Relaxed structures: Ga4AlP5

Films of Ga4AlP5 with (100) faces were cut to different thicknesses. Each has the bulk's composition, and bare surfaces. Indices refer to the conventional cell of the ordered crystal (Imm2). On the cubic axes of the simpler crystal in which Al and Ga aren't told apart, (100) is of the type {110}. The in-plane lattice was held at the bulk's, and all atoms relaxed.

The (100) surface of Ga4AlP5 (Imm2), 3.9 Å film, relaxed in PBE (Quantum ESPRESSO):
20
Lattice="5.5018 0 0 0 19.4602 0 0 0 14.947" pbc="T T F"
P 3.914 1.945 6.31
P 3.919 5.839 6.299
P 3.919 9.73 6.303
P 3.919 13.621 6.299
P 3.914 17.515 6.31
Al 2.971 0 7.21
Ga 2.953 3.896 7.19
Ga 2.962 7.784 7.199
Ga 2.962 11.676 7.199
Ga 2.953 15.564 7.19
Ga 0.211 1.946 7.748
Al 0.22 9.73 7.737
Ga 0.211 17.514 7.748
Ga 0.202 5.834 7.757
Ga 0.202 13.626 7.757
P 1.169 0 8.644
P 1.168 3.891 8.648
P 1.163 7.785 8.637
P 1.163 11.675 8.637
P 1.168 15.569 8.648

The (100) surface of Ga4AlP5 (Imm2), 5.8 Å film, relaxed in PBE (Quantum ESPRESSO):
30
Lattice="5.5018 0 0 0 19.4602 0 0 0 16.8939" pbc="T T F"
P 4.133 1.943 6.294
P 4.135 5.836 6.288
P 4.134 9.73 6.312
P 4.135 13.624 6.288
P 4.133 17.517 6.294
Ga 2.949 3.89 6.839
Ga 2.949 15.57 6.839
Al 2.96 0 6.854
Ga 2.954 7.78 6.855
Ga 2.954 11.68 6.855
P 1.201 0 8.447
Ga 5.27 1.941 8.447
P 1.188 3.887 8.447
Ga 5.273 5.834 8.447
P 1.178 7.787 8.447
Al 5.268 9.73 8.447
P 1.178 11.673 8.447
Ga 5.273 13.626 8.447
P 1.188 15.573 8.447
Ga 5.27 17.519 8.447
Al 2.96 0 10.04
Ga 2.954 7.78 10.039
Ga 2.954 11.68 10.039
Ga 2.949 3.89 10.055
Ga 2.949 15.57 10.055
P 4.133 1.943 10.6
P 4.135 5.836 10.606
P 4.134 9.73 10.582
P 4.135 13.624 10.606
P 4.133 17.517 10.6

The (100) surface of Ga4AlP5 (Imm2), 7.8 Å film, relaxed in PBE (Quantum ESPRESSO):
40
Lattice="5.5018 0 0 0 19.4602 0 0 0 18.8409" pbc="T T F"
P 4.139 1.943 6.289
P 4.136 5.836 6.279
P 4.132 9.73 6.286
P 4.136 13.624 6.279
P 4.139 17.517 6.289
Ga 3.002 3.89 6.936
Ga 3.003 7.781 6.942
Ga 3.003 11.679 6.942
Ga 3.002 15.57 6.936
Al 3.021 0 6.961
Ga 5.368 1.945 8.338
Ga 5.368 5.836 8.331
Al 5.356 9.73 8.321
Ga 5.368 13.624 8.331
Ga 5.368 17.515 8.338
P 1.258 0 8.502
P 1.247 3.891 8.492
P 1.239 7.791 8.486
P 1.239 11.669 8.486
P 1.247 15.569 8.492
P 3.998 5.839 10.348
P 4.009 9.73 10.339
P 3.998 13.621 10.348
P 3.99 1.939 10.355
P 3.99 17.521 10.355
Al 2.605 0 10.52
Ga 2.617 3.894 10.51
Ga 2.617 7.785 10.503
Ga 2.617 11.675 10.503
Ga 2.617 15.566 10.51
Ga 0.252 1.949 11.899
Ga 0.251 5.84 11.905
Al 0.27 9.73 11.88
Ga 0.251 13.62 11.905
Ga 0.252 17.511 11.899
P 1.381 0 12.555
P 1.386 3.894 12.562
P 1.388 7.787 12.552
P 1.388 11.673 12.552
P 1.386 15.566 12.562
